Relaxed structures: CoRh2Se2S2

In CoRh2Se2S2, every S atom was replaced by O or Te. Each began in the structure of CoRh2Se2S2, and the atoms and the lattice relaxed within its symmetry.

CoRh2Se2O2 (Imma), relaxed in PBEsol:
{"group": "Imma", "cell": {"a": 6.567, "b": 6.585, "c": 8.702}, "sites": [["Co", "4e", 0, 0.25, 0.7406], ["O", "8h", 0, 0.0496, 0.2297], ["Rh", "4a", 0, 0, 0], ["Rh", "4c", 0.25, 0.25, 0.25], ["Se", "8i", 0.2332, 0.25, 0.5422]]}

CoRh2Te2Se2 (Imma), relaxed in PBEsol:
{"group": "Imma", "cell": {"a": 7.261, "b": 7.379, "c": 10.387}, "sites": [["Co", "4e", 0, 0.25, 0.6013], ["Rh", "4a", 0, 0, 0], ["Rh", "4c", 0.25, 0.25, 0.25], ["Se", "8i", 0.2344, 0.25, 0.0098], ["Te", "8h", 0, 0.0032, 0.7477]]}
